Crystal record: Fe3Ru (Imm2)

Fe3Ru was built from Ru (P63/mmc) by replacing 75% of the Ru by Fe in an ordered pattern.

Method
We optimised the atoms and lattice with plane-wave PBEsol in VASP, keeping the symmetry.

Computing times, on virtual CPUs of a shared server
Method | k-points | One run
PBEsol (VASP) | 13×13×13 | 95 s on 2 CPUs
One run is the wall time to compute the 4-atom cell from scratch, at fixed geometry with those k-points, plus any analysis of its bands, orbitals and charges, which differs between methods.

The properties listed below are for a state with no moment on Fe. The plasma energy is the unscreened one, from the bands' slopes on the Fermi surface, which was sampled on a fine grid of its own, and not on the k-mesh. It is not the plasmon's energy, which is shifted by transitions between bands. Among metals that have been measured, Drude fits to optical data mostly come within 10% of such values for simple and noble metals. They are up to about 40% lower for transition metals and their compounds, and lower still for strongly correlated ones. The mean over directions is a root mean square. The product ρλ of resistivity and mean free path follows from the Fermi surface alone, which was sampled on a fine grid of its own, and not on the k-mesh. It assumes one mean free path λ for all electrons, and gives neither ρ nor λ by itself. The smaller it is, the less resistivity a thin film's or wire's surfaces add. As a guide to real films it is rough: among metals that have been measured, fits to resistivity against thickness match it for some, and are larger for most, at times tenfold. The mean over directions is a harmonic one.

Properties
Property | PBEsol
Formation energy (eV/atom) | 0.046
Volume per atom (Å³) | 10.79
Drude plasma energy (mean over directions), in eV | 6.58
Resistivity times mean free path, ρλ (mean over directions), in 10⁻¹⁶ Ω m² | 4.79

It has no band gap in PBEsol, and the states at the Fermi level are mainly Fe d.

Stability
In PBEsol it is unstable against its elements.

Structure
The crystal is orthorhombic (Imm2). Its primitive cell in POSCAR format:
Fe3Ru
1.0
-2.5268 0 0
0 4.3281 0
1.2634 -2.1641 -3.9479
Fe Ru
3 1
Direct
0.875 0.2093 0.75
0.1289 0.7973 0.2579
0.6211 0.2895 0.2421
0.375 0.7038 0.75